Relaxed structures: InGa2N2As

One point defect at a time was put into InGa2N2As: Ga vacancy (next to 2 N); Ga vacancy (next to 4 N); As vacancy. The perfect cell has 30 atoms. Its lattice was held, and the atoms relaxed.

A neutral Ga vacancy (next to 2 N) in InGa2N2As (Imm2), 30-atom cell, relaxed in r2SCAN:
29
Lattice="-6.9791 3.629 0 -3.4896 -7.258 0 5.2343 1.8145 7.5629" pbc="T T T"
In -6.979 -3.629 0.422
In -3.106 -3.627 0.363
In -0.383 -0.002 0.363
In -7.257 0.029 0.531
In -3.212 -0.029 0.531
N -3.49 -5.444 1.587
N -6.964 -1.867 1.733
N -3.503 -1.874 1.728
N 0.014 -1.755 1.728
N -3.505 1.867 1.733
Ga -1.815 -5.45 2.59
Ga -1.675 1.821 2.59
Ga -5.218 -1.85 2.66
Ga -1.745 -1.815 2.689
Ga -5.251 1.85 2.66
N -1.706 -3.625 3.612
N -5.234 0 3.605
N -1.784 -0.004 3.612
N -5.029 -3.793 3.716
N 1.539 0.164 3.716
Ga 0.011 -3.888 4.58
Ga -3.5 0.259 4.58
Ga -3.319 -3.559 4.722
Ga -0.17 -0.07 4.722
As 2.619 0.836 5.23
As -2.619 2.793 5.23
As 0.164 -2.036 6.197
As -3.654 -1.593 6.197
As 0 1.815 6.322

A neutral Ga vacancy (next to 2 N) in InGa2N2As (Imm2), 30-atom cell, relaxed in PBEsol:
29
Lattice="-6.8855 3.6263 0 -3.4428 -7.2527 0 5.1641 1.8132 7.6453" pbc="T T T"
In -6.886 -3.626 0.425
In -3.065 -3.623 0.36
In -0.378 -0.004 0.36
In -7.139 0.023 0.554
In -3.189 -0.023 0.554
N -3.443 -5.44 1.587
N -6.868 -1.871 1.743
N -3.461 -1.878 1.731
N 0.018 -1.748 1.731
N -3.46 1.871 1.743
Ga -1.788 -5.448 2.621
Ga -1.655 1.822 2.621
Ga -5.15 -1.862 2.705
Ga -1.721 -1.813 2.707
Ga -5.178 1.862 2.705
N -1.674 -3.622 3.642
N -5.164 0 3.648
N -1.769 -0.004 3.642
N -4.97 -3.789 3.758
N 1.527 0.163 3.758
Ga 0.015 -3.904 4.647
Ga -3.458 0.278 4.647
Ga -3.268 -3.545 4.764
Ga -0.174 -0.082 4.764
As 2.564 0.845 5.316
As -2.564 2.782 5.316
As 0.164 -2.037 6.258
As -3.606 -1.59 6.258
As 0 1.813 6.362

A neutral Ga vacancy (next to 4 N) in InGa2N2As (Imm2), 30-atom cell, relaxed in r2SCAN:
29
Lattice="-6.9791 3.629 0 -3.4896 -7.258 0 5.2343 1.8145 7.5629" pbc="T T T"
In -7.039 -0.046 0.292
In -3.387 -0.001 0.381
In -3.635 -3.687 0.458
In 0.273 -0.014 0.499
N -3.25 -5.451 1.524
In -6.39 -3.878 1.504
N -3.904 1.641 1.517
N -0.093 -1.884 1.568
N -3.558 -1.813 1.589
N -6.897 -1.743 1.652
Ga -1.672 -5.385 2.538
Ga -1.8 -1.886 2.549
Ga -5.392 1.757 2.614
Ga -5.23 -1.551 2.669
N -1.774 -3.665 3.535
N -5.354 -3.328 3.519
N -1.801 -0.266 3.543
N 1.713 0.003 3.513
N -5.309 0.101 3.702
Ga -0.125 0.127 4.313
Ga -3.6 -3.637 4.401
Ga -3.437 0.011 4.517
Ga -3.541 3.698 4.587
Ga -0.107 -3.559 4.662
As 0.014 1.81 6.022
As -3.083 -1.881 6.141
As -3.706 1.826 6.082
As 0.226 -5.391 6.184
As -0.618 -1.681 6.217

A neutral Ga vacancy (next to 4 N) in InGa2N2As (Imm2), 30-atom cell, relaxed in PBEsol:
29
Lattice="-6.8855 3.6263 0 -3.4428 -7.2527 0 5.1641 1.8132 7.6453" pbc="T T T"
In -6.933 -0.042 0.3
In -3.58 -3.681 0.45
In -3.319 -0.004 0.384
In 0.271 -0.016 0.527
N -3.236 -5.442 1.541
In -6.289 -3.871 1.506
N -3.859 1.646 1.492
N -0.096 -1.888 1.584
N -3.508 -1.807 1.592
N -6.806 -1.736 1.656
Ga -1.66 -5.376 2.566
Ga -1.783 -1.893 2.586
Ga -5.312 1.751 2.642
Ga -5.157 -1.539 2.693
N -5.289 -3.318 3.542
N 1.691 0.001 3.54
N -1.756 -3.666 3.583
N -1.788 -0.291 3.614
N -5.237 0.106 3.745
Ga -0.116 0.114 4.376
Ga -3.565 -3.631 4.453
Ga -3.409 -0.017 4.61
Ga -3.497 3.701 4.621
Ga -0.11 -3.539 4.728
As -3.644 1.836 6.142
As 0.03 1.809 6.082
As 0.248 -5.39 6.235
As -3.071 -1.901 6.221
As -0.592 -1.655 6.287

A neutral As vacancy in InGa2N2As (Imm2), 30-atom cell, relaxed in r2SCAN:
29
Lattice="-6.9791 3.629 0 -3.4896 -7.258 0 5.2343 1.8145 7.5629" pbc="T T T"
In -6.909 -3.609 0.408
In -3.131 -3.616 0.396
In -7.338 -0.013 0.396
In -3.559 -0.02 0.408
In 0 0 0.4
N -3.456 -5.46 1.617
N -0.033 -1.798 1.617
N -3.49 1.815 1.605
N -6.975 -1.832 1.663
N -3.494 -1.798 1.663
Ga -5.234 -1.815 2.626
Ga -5.299 1.798 2.569
Ga -1.68 1.831 2.569
Ga -1.731 -5.497 2.65
Ga -1.758 -1.761 2.65
N -5.197 -3.644 3.547
N -5.271 0.015 3.547
N -1.745 -3.629 3.614
N -1.713 0.039 3.569
N 1.713 -0.039 3.569
Ga -3.496 0.497 4.538
Ga -3.483 3.132 4.538
Ga 0.01 -3.736 4.611
Ga -3.499 -3.522 4.611
Ga 0 0 4.614
As -3.462 -1.487 6.051
As 3.462 1.487 6.051
As 0.215 -1.88 6.168
As -0.215 1.88 6.168

A neutral As vacancy in InGa2N2As (Imm2), 30-atom cell, relaxed in PBEsol:
29
Lattice="-6.8855 3.6263 0 -3.4428 -7.2527 0 5.1641 1.8132 7.6453" pbc="T T T"
In -6.822 -3.606 0.415
In -3.094 -3.613 0.393
In -7.234 -0.013 0.393
In -3.506 -0.02 0.415
In 0 0 0.415
N -3.414 -5.453 1.625
N -0.029 -1.799 1.625
N -3.443 1.813 1.615
N -6.879 -1.829 1.667
N -3.449 -1.798 1.667
Ga -5.221 1.797 2.601
Ga -1.665 1.83 2.601
Ga -1.709 -5.488 2.675
Ga -5.164 -1.813 2.656
Ga -1.734 -1.765 2.675
N -5.132 -3.64 3.591
N -5.197 0.014 3.591
N -1.696 0.034 3.612
N 1.696 -0.034 3.612
N -1.721 -3.626 3.652
Ga -3.451 0.5 4.602
Ga -3.435 3.127 4.602
Ga 0.01 -3.735 4.668
Ga -3.453 -3.517 4.668
Ga 0 0 4.668
As -3.423 -1.483 6.116
As 3.423 1.483 6.116
As 0.205 -1.879 6.23
As -0.205 1.879 6.23
